Relaxed structures: ZnInAlS4

One point defect at a time was put into ZnInAlS4: Al-on-Zn antisite; In-on-Zn antisite. The perfect cell has 28 atoms. Its lattice was held, and the atoms relaxed.

A neutral Al-on-Zn antisite in ZnInAlS4 (R3m), 28-atom cell, relaxed in PBE (Quantum ESPRESSO):
{"group": "R3m", "cell": {"a": 7.905, "c": 32.481}, "sites": [["Al", "3a", 0, 0, 0.2134], ["Al", "3a", 0, 0, 0.779], ["Al", "9b", 0.1668, 0.3336, 0.5529], ["In", "3a", 0, 0, 0], ["In", "9b", 0.0055, 0.5027, 0.9988], ["S", "3a", 0, 0, 0.135], ["S", "3a", 0, 0, 0.2868], ["S", "3a", 0, 0, 0.7082], ["S", "3a", 0, 0, 0.8742], ["S", "9b", 0, 0.5, 0.7069], ["S", "9b", 0.0002, 0.5001, 0.2902], ["S", "9b", 0.1696, 0.3392, 0.2074], ["S", "9b", 0.1709, 0.3419, 0.4656], ["Zn", "9b", 0.0036, 0.5018, 0.7792]]}

A neutral In-on-Zn antisite in ZnInAlS4 (R3m), 28-atom cell, relaxed in PBE (Quantum ESPRESSO):
{"group": "R3m", "cell": {"a": 7.905, "c": 32.481}, "sites": [["Al", "3a", 0, 0, 0.2139], ["Al", "9b", 0.001, 0.5005, 0.2176], ["In", "3a", 0, 0, 0.7809], ["In", "3a", 0, 0, 0.9997], ["In", "9b", 0.0053, 0.5026, 0.9972], ["S", "3a", 0, 0, 0.1351], ["S", "3a", 0, 0, 0.2875], ["S", "3a", 0, 0, 0.7043], ["S", "3a", 0, 0, 0.8741], ["S", "9b", 0, 0.5, 0.7066], ["S", "9b", 0.0163, 0.5082, 0.1356], ["S", "9b", 0.1671, 0.3343, 0.2104], ["S", "9b", 0.1685, 0.3369, 0.6225], ["Zn", "9b", 0.0055, 0.5027, 0.7783]]}
